Relaxed structures: BaSi2

In BaSi2, one Si atom in 16 (site 2 of 3) was replaced by O, Rh or Ir. All runs used one cell of 24 atoms, in which the atoms and the lattice relaxed.

O substituting for Si (site 2 of 3) in BaSi2 (Pnma), 1 in 16, relaxed in PBEsol:
24
Lattice="0 -6.6558 0 -8.7755 0 -0.0774 -0.1003 0 -11.2818" pbc="T T T"
O -1.369 -4.992 -10.893
Si -6.197 -1.664 -10.858
Ba -5.855 -4.992 -10.214
Si -2.525 -6.152 -9.757
Si -2.525 -3.831 -9.757
Ba -0.165 -1.664 -8.982
Ba -4.522 -1.664 -7.824
Si -7.119 -6.198 -7.345
Si -7.119 -3.786 -7.345
Si -5.112 -4.992 -6.768
Ba -1.467 -4.992 -6.635
Si -1.708 -1.664 -6.027
Si -7.087 -4.992 -5.28
Ba -7.396 -1.664 -4.57
Si -3.687 -1.664 -4.598
Si -1.702 -2.875 -3.953
Si -1.702 -0.453 -3.953
Ba -4.3 -4.992 -3.521
Ba -8.742 -4.992 -2.104
Si -6.094 -2.865 -1.653
Si -6.094 -0.462 -1.653
Ba -3.019 -1.664 -1.097
Si -8.094 -1.664 -1.011
Si -2.91 -4.992 -0.51

Rh substituting for Si (site 2 of 3) in BaSi2 (Pnma), 1 in 16, relaxed in PBEsol:
24
Lattice="0 -6.6523 0 -8.6563 0 0.2161 0.2799 0 -11.4851" pbc="T T T"
Si -1.201 -4.989 -11.287
Si -5.627 -1.663 -11.036
Ba -5.537 -4.989 -10.286
Si -2.363 -6.162 -9.63
Si -2.363 -3.816 -9.63
Ba -0.001 -1.663 -9.545
Rh -0.065 -4.989 -9.095
Ba -4.413 -1.663 -7.89
Si -7.146 -6.236 -7.464
Si -7.146 -3.742 -7.464
Si -5.124 -4.989 -6.907
Ba -1.622 -4.989 -6.609
Si -1.633 -1.663 -6.071
Si -7.03 -4.989 -5.409
Si -3.618 -1.663 -4.654
Ba -7.223 -1.663 -4.639
Si -1.642 -2.849 -3.971
Si -1.642 -0.477 -3.971
Ba -4.22 -4.989 -3.674
Ba -8.333 -4.989 -2.209
Si -5.835 -2.856 -1.638
Si -5.835 -0.471 -1.638
Si -7.842 -1.663 -1.02
Ba -2.776 -1.663 -0.977

Ir substituting for Si (site 2 of 3) in BaSi2 (Pnma), 1 in 16, relaxed in PBEsol:
24
Lattice="0 -6.6582 0 -8.6469 0 0.2322 0.3017 0 -11.4913" pbc="T T T"
Si -1.162 -4.994 -11.287
Si -5.599 -1.665 -11.04
Ba -5.507 -4.994 -10.279
Si -2.325 -6.168 -9.621
Si -2.325 -3.82 -9.621
Ba 0.024 -1.665 -9.57
Ir -0.028 -4.994 -9.08
Ba -4.395 -1.665 -7.897
Si -7.125 -6.252 -7.455
Si -7.125 -3.735 -7.455
Si -5.108 -4.994 -6.906
Ba -1.642 -4.994 -6.592
Si -1.626 -1.665 -6.066
Si -7.018 -4.994 -5.404
Si -3.613 -1.665 -4.656
Ba -7.211 -1.665 -4.631
Si -1.638 -2.849 -3.964
Si -1.638 -0.48 -3.964
Ba -4.207 -4.994 -3.658
Ba -8.32 -4.994 -2.197
Si -5.825 -2.857 -1.635
Si -5.825 -0.472 -1.635
Si -7.833 -1.665 -1.021
Ba -2.77 -1.665 -0.968
